Relaxed structures: Hf2WTiO8

A uniaxial stress strained Hf2WTiO8 along [001]. Positive strain is tensile. Indices refer to the conventional cell of the ordered crystal (Cmm2). On the tetragonal axes of the simpler crystal in which Ti and W aren't told apart, [001] is of the type <001>. The atoms and the rest of the lattice relaxed, so that the only stress is the imposed one.

Hf2WTiO8 (Cmm2), -1.2% uniaxial strain along [001], spin-polarized, relaxed in PBEsol (VASP):
{"group": "Cmm2", "cell": {"a": 6.698, "b": 6.783, "c": 6.113}, "sites": [["Hf", "2a", 0, 0, 0.7517], ["Hf", "2b", 0, 0.5, 0.4935], ["O", "4d", 0.1938, 0, 0.4931], ["O", "4d", 0.2031, 0, 0.0097], ["O", "4e", 0, 0.2951, 0.2372], ["O", "4e", 0, 0.3052, 0.7576], ["Ti", "2a", 0, 0, 0.2517], ["W", "2b", 0, 0.5, 0.0079]]}

Hf2WTiO8 (Cmm2), -2.4% uniaxial strain along [001], spin-polarized, relaxed in PBEsol (VASP):
{"group": "Cmm2", "cell": {"a": 6.721, "b": 6.815, "c": 6.039}, "sites": [["Hf", "2a", 0, 0, 0.7516], ["Hf", "2b", 0, 0.5, 0.4936], ["O", "4d", 0.1946, 0, 0.4928], ["O", "4d", 0.2043, 0, 0.0101], ["O", "4e", 0, 0.2938, 0.2368], ["O", "4e", 0, 0.3039, 0.758], ["Ti", "2a", 0, 0, 0.2516], ["W", "2b", 0, 0.5, 0.0078]]}

Hf2WTiO8 (Cmm2), -3.6% uniaxial strain along [001], spin-polarized, relaxed in PBEsol (VASP):
{"group": "Cmm2", "cell": {"a": 6.744, "b": 6.848, "c": 5.964}, "sites": [["Hf", "2a", 0, 0, 0.7516], ["Hf", "2b", 0, 0.5, 0.4937], ["O", "4d", 0.1954, 0, 0.4925], ["O", "4d", 0.2059, 0, 0.0103], ["O", "4e", 0, 0.2924, 0.2362], ["O", "4e", 0, 0.3022, 0.7587], ["Ti", "2a", 0, 0, 0.2517], ["W", "2b", 0, 0.5, 0.0075]]}

Hf2WTiO8 (Cmm2), -3.6% uniaxial strain along [001], other dimensions held, spin-polarized, relaxed in PBEsol (VASP):
{"group": "Cmm2", "cell": {"a": 6.675, "b": 6.751, "c": 5.964}, "sites": [["Hf", "2a", 0, 0, 0.7519], ["Hf", "2b", 0, 0.5, 0.4927], ["O", "4d", 0.1954, 0, 0.4926], ["O", "4d", 0.2051, 0, 0.0109], ["O", "4e", 0, 0.2914, 0.2362], ["O", "4e", 0, 0.3027, 0.7581], ["Ti", "2a", 0, 0, 0.2522], ["W", "2b", 0, 0.5, 0.0076]]}
